Relaxed structures: Au8Ag

The outermost plane of Au on both faces of a (110) film of Au8Ag was replaced by Cu, Pd or Pt. The film has 18 atoms in its cell. They relaxed, at the in-plane lattice that an earlier step gave it.

A (110) film of Au8Ag, about 12 Å thick ({100} on the underlying cubic axes), relaxed in PBEsol:
18
Lattice="4.0926 0 0 -2.0463 6.1059 0 0 0 23.1703" pbc="T T F"
Au 0 0 6.521
Au 2.046 2.034 6.536
Au 0 4.072 6.536
Ag 2.046 0 8.521
Au 0 2.027 8.534
Au 2.046 4.079 8.534
Au 0 0 10.56
Au 2.046 2.029 10.565
Au 0 4.077 10.565
Au 2.046 0 12.61
Au 0 2.029 12.605
Au 2.046 4.077 12.605
Ag 0 0 14.65
Au 2.046 2.027 14.637
Au 0 4.079 14.637
Au 2.046 0 16.65
Au 0 2.034 16.634
Au 2.046 4.072 16.634

A (110) film of Au8Ag, about 12 Å thick ({100} on the underlying cubic axes), with Cu for the outermost Au, relaxed in PBEsol:
18
Lattice="4.0926 0 0 -2.0463 6.1059 0 0 0 23.1292" pbc="T T F"
Cu 0 0 6.869
Cu 2.046 2.043 6.888
Cu 0 4.062 6.888
Ag 2.046 0 8.515
Au 0 2.016 8.471
Au 2.046 4.09 8.471
Au 0 0 10.546
Au 2.046 2.037 10.538
Au 0 4.069 10.538
Au 2.046 0 12.584
Au 0 2.037 12.591
Au 2.046 4.069 12.591
Ag 0 0 14.615
Au 2.046 2.016 14.658
Au 0 4.09 14.658
Cu 0 2.043 16.241
Cu 2.046 4.062 16.241
Cu 2.046 0 16.26

A (110) film of Au8Ag, about 12 Å thick ({100} on the underlying cubic axes), with Pd for the outermost Au, relaxed in PBEsol:
18
Lattice="4.0926 0 0 -2.0463 6.1059 0 0 0 23.1292" pbc="T T F"
Pd 0 0 6.673
Pd 2.046 2.04 6.673
Pd 0 4.066 6.673
Ag 2.046 0 8.534
Au 0 2.03 8.528
Au 2.046 4.076 8.528
Au 0 0 10.546
Au 2.046 2.032 10.549
Au 0 4.073 10.549
Au 2.046 0 12.583
Au 0 2.032 12.58
Au 2.046 4.073 12.58
Ag 0 0 14.595
Au 2.046 2.03 14.601
Au 0 4.076 14.601
Pd 2.046 0 16.456
Pd 0 2.04 16.456
Pd 2.046 4.066 16.456

A (110) film of Au8Ag, about 12 Å thick ({100} on the underlying cubic axes), with Pt for the outermost Au, relaxed in PBEsol:
18
Lattice="4.0926 0 0 -2.0463 6.1059 0 0 0 23.1292" pbc="T T F"
Pt 0 0 6.627
Pt 2.046 2.017 6.627
Pt 0 4.089 6.627
Ag 2.046 0 8.541
Au 0 2.031 8.519
Au 2.046 4.075 8.519
Au 0 0 10.547
Au 2.046 2.035 10.546
Au 0 4.07 10.546
Au 2.046 0 12.582
Au 0 2.035 12.583
Au 2.046 4.07 12.583
Ag 0 0 14.588
Au 2.046 2.031 14.61
Au 0 4.075 14.61
Pt 2.046 0 16.503
Pt 0 2.017 16.503
Pt 2.046 4.089 16.503
